Relaxed structures: Ge2SiC

Films of Ge2SiC with (11-20) faces were cut to different thicknesses. Each has the bulk's composition, and bare surfaces. Indices refer to the conventional cell of the ordered crystal (P3m1). The in-plane lattice was held at the bulk's, and all atoms relaxed.

The (11-20) surface of Ge2SiC (P3m1), 3.5 Å film, relaxed in PBEsol:
16
Lattice="12.0531 0 0 0 6.054 0 0 0 14.7538" pbc="T T F"
Ge 6.913 2.807 5.935
Si 10.192 4.688 5.974
Ge 8.062 4.615 7.028
Ge 4.791 2.953 7.136
C 3.798 4.522 7.105
Si 2.02 4.567 7.238
C 1.132 3.045 7.253
Ge 11.304 3.073 7.281
C 1.132 0.018 7.501
Ge 11.304 0.046 7.473
Si 2.02 1.54 7.515
C 3.798 1.495 7.649
Ge 4.791 5.98 7.618
Ge 8.062 1.588 7.726
Si 10.192 1.661 8.78
Ge 6.913 5.834 8.819

The (11-20) surface of Ge2SiC (P3m1), 5.3 Å film, relaxed in PBEsol:
24
Lattice="12.0531 0 0 0 6.054 0 0 0 16.5076" pbc="T T F"
Ge 6.933 2.669 5.843
Si 10.461 5.268 5.968
Ge 8.143 4.702 6.619
C 3.722 1.237 6.8
Ge 11.302 3.172 6.751
Ge 4.7 2.891 6.914
Si 1.958 1.242 6.952
C 1.103 2.871 7.442
Ge 4.468 0.099 8.254
Ge 6.961 0.069 8.254
Si 10.122 1.764 8.254
Ge 7.828 2.386 8.254
C 3.9 4.238 8.254
Si 2.057 4.275 8.254
Ge 11.351 5.697 8.254
C 1.305 6.017 8.254
C 1.103 2.871 9.066
Si 1.958 1.242 9.556
Ge 4.7 2.891 9.594
C 3.722 1.237 9.708
Ge 11.302 3.172 9.757
Ge 8.143 4.702 9.888
Si 10.461 5.268 10.54
Ge 6.933 2.669 10.665

The (11-20) surface of Ge2SiC (P3m1), 7.0 Å film, relaxed in PBEsol:
32
Lattice="12.0531 0 0 0 6.054 0 0 0 18.2614" pbc="T T F"
Ge 6.812 2.686 5.616
Si 10.396 5.252 5.853
Ge 8.11 4.58 6.492
Ge 11.441 3.272 6.59
Ge 4.636 2.923 6.898
C 1.221 2.968 6.965
C 3.722 1.258 7.053
Si 1.961 1.333 7.216
Ge 7.924 2.281 7.994
Si 10.304 1.903 8.12
Ge 11.313 5.804 8.135
Ge 7.002 6.05 8.117
Si 1.926 4.069 8.273
C 3.857 4.115 8.265
C 1.284 5.997 8.292
Ge 4.516 6.047 8.286
Si 1.926 1.042 9.988
C 3.857 1.088 9.997
C 1.284 2.97 9.97
Ge 4.516 3.02 9.975
Ge 11.313 2.777 10.127
Ge 7.002 3.023 10.145
Si 10.304 4.93 10.141
Ge 7.924 5.308 10.267
Si 1.961 4.36 11.046
C 3.722 4.285 11.208
C 1.221 5.995 11.296
Ge 4.636 5.95 11.363
Ge 11.441 0.245 11.671
Ge 8.11 1.553 11.769
Si 10.396 2.225 12.409
Ge 6.812 5.713 12.645

The (11-20) surface of Ge2SiC (P3m1), 8.8 Å film, relaxed in PBEsol:
40
Lattice="12.0531 0 0 0 6.054 0 0 0 20.0152" pbc="T T F"
Ge 6.735 2.675 5.583
Si 10.427 5.312 5.787
Ge 8.122 4.559 6.372
Ge 11.526 3.334 6.484
Ge 4.546 2.936 6.907
C 1.266 2.992 6.991
C 3.703 1.227 7.082
Si 1.966 1.332 7.272
Ge 7.942 2.241 7.907
Ge 6.981 6.04 7.933
Si 10.36 1.966 8.002
Ge 11.323 5.848 8.08
Ge 4.511 6.037 8.345
Si 1.916 4.038 8.396
C 3.843 4.097 8.391
C 1.284 5.99 8.397
Si 1.91 0.971 10.008
C 3.879 0.958 10.008
Ge 11.347 2.866 10.008
C 1.342 3.029 10.008
Ge 4.491 2.983 10.008
Ge 6.972 3.034 10.008
Si 10.293 4.965 10.008
Ge 7.926 5.243 10.008
Si 1.916 4.038 11.619
C 3.843 4.097 11.625
C 1.284 5.99 11.618
Ge 4.511 6.037 11.67
Ge 11.323 5.848 11.935
Si 10.36 1.966 12.014
Ge 7.942 2.241 12.108
Ge 6.981 6.04 12.082
Si 1.966 1.332 12.743
C 3.703 1.227 12.933
C 1.266 2.992 13.024
Ge 4.546 2.936 13.109
Ge 11.526 3.334 13.531
Ge 8.122 4.559 13.643
Si 10.427 5.312 14.228
Ge 6.735 2.675 14.432
